Relaxed structures: SbVC2

In SbVC2, every V atom was replaced by Nb or Ta. Each began in the structure of SbVC2, and the atoms and the lattice relaxed within its symmetry.

SbVC2 (P63mc), unstable to distortion according to a learned potential, relaxed in PBE (GPAW):
{"group": "P6_3mc", "cell": {"a": 3.346, "c": 11.619}, "sites": [["C", "2a", 0, 0, 0.4887], ["C", "2b", "1/3", "2/3", 0.2677], ["Sb", "2a", 0, 0, 0.1805], ["V", "2b", "1/3", "2/3", 0.4391]]}

SbTaC2 (P63mc), held on the lattice of SbVC2, relaxed in PBE (GPAW):
{"group": "P6_3mc", "cell": {"a": 3.346, "c": 11.62}, "sites": [["C", "2a", 0, 0, 0.4986], ["C", "2b", "1/3", "2/3", 0.2593], ["Sb", "2a", 0, 0, 0.1809], ["Ta", "2b", "1/3", "2/3", 0.4372]]}
